Trigonal TiZrTaSe6 from first principles

The starting structure is that of ZrSe2 (P-3m1), with 1/3 of the Zr replaced by Ti and 1/3 of the Zr replaced by Ta in one ordered arrangement.

r2SCAN+D3(BJ): meta-GGA DFT (our DFT code), gave the structure
HSE06+D3(BJ): hybrid DFT (our DFT code), at the r2SCAN+D3(BJ) geometry
rVV10: plane-wave DFT (our DFT code), relaxed for itself

Computing times, on virtual CPUs of a shared AMD EPYC server
Method | k-points | One run
r2SCAN+D3(BJ) (our DFT code) | 7×7×7 | 2.7 min on 1 CPU
r2SCAN+D3(BJ) (GPAW) | 7×7×7 | not given
rVV10 (our DFT code) | 7×7×7 | 1.7 min on 1 CPU
MGGAC (VASP) | 7×7×7 | not given
r2SCAN+rVV10 (VASP) | 7×7×7 | not given
HSE06+D3(BJ) (our DFT code) | 7×7×7 | 3.1 min on 12 CPUs
One run is the wall time to compute the 9-atom cell from scratch, at fixed geometry with those k-points, plus any analysis of its bands, orbitals and charges, which differs between methods.

HSE06+D3(BJ) tends to make a metal's bands too wide and its moments too large, so a GGA is often nearer to measurement. The density of states is a broadened average over interpolated bands, and can be 20% or more from the value at the Fermi level itself.

The crystal is trigonal (R3). Its primitive cell in fractional coordinates:
a, b, c = 7.131, 7.131, 7.131 Å; α, β, γ = 51.89°, 51.89°, 51.89°
Ti 0.9999 0.9999 0.9999
Se 0.5937 0.9036 0.2465
Se 0.4171 0.0747 0.7644
Se 0.9036 0.2465 0.5937
Se 0.7644 0.4171 0.0747
Se 0.2465 0.5937 0.9036
Se 0.0747 0.7644 0.4171
Zr 0.3333 0.3333 0.3333
Ta 0.6668 0.6668 0.6668

At 0 K, rVV10 finds no imaginary vibration at the zone centre.

Property | r2SCAN+D3(BJ) | HSE06+D3(BJ) | rVV10
Formation energy (eV/atom) | −1.249 | n/a | −1.029
Volume per atom (Å³) | 23.06 | n/a | 23.76
Density of states at E_F (states/eV per atom) | 0.42 | 0.33 | 0.46
Highest phonon at Γ (cm⁻¹) | n/a | n/a | 264

It has no band gap in r2SCAN+D3(BJ), and the states at the Fermi level are mainly Ti d and Ta d. It has none in HSE06+D3(BJ) either.